Relaxed structures: Nb3MoAl4

The Nb and Mo atoms of Nb3MoAl4 were arranged in different patterns on the sites that they share. All patterns used one cell of 16 atoms with 8 of these sites, and the atoms and the lattice relaxed.

Nb3MoAl4 (Fmm2), relaxed in PBEsol:
{"group": "Fmm2", "cell": {"a": 6.721, "b": 6.729, "c": 11.651}, "sites": [["Al", "4a", 0, 0, 0.0578], ["Al", "4a", 0, 0, 0.5608], ["Al", "8b", 0.25, 0.25, 0.4383], ["Mo", "4a", 0, 0, 0.8074], ["Nb", "4a", 0, 0, 0.3056], ["Nb", "8b", 0.25, 0.25, 0.1959]]}

Nb3MoAl4 (Amm2), relaxed in PBEsol:
{"group": "Amm2", "cell": {"a": 3.338, "b": 6.771, "c": 11.666}, "sites": [["Al", "2a", 0, 0, 0.4394], ["Al", "2a", 0, 0, 0.9418], ["Al", "4e", 0.5, 0.2408, 0.5619], ["Mo", "2a", 0, 0, 0.6932], ["Nb", "2a", 0, 0, 0.193], ["Nb", "4e", 0.5, 0.2442, 0.8044]]}

Nb3MoAl4 (Pmm2), relaxed in PBEsol:
{"group": "Pmm2", "cell": {"a": 3.338, "b": 6.777, "c": 5.831}, "sites": [["Al", "1c", 0.5, 0, 0.6209], ["Al", "1d", 0.5, 0.5, 0.6157], ["Al", "2g", 0, 0.2569, 0.3765], ["Mo", "1d", 0.5, 0.5, 0.114], ["Nb", "1c", 0.5, 0, 0.1133], ["Nb", "2g", 0, 0.2572, 0.8916]]}
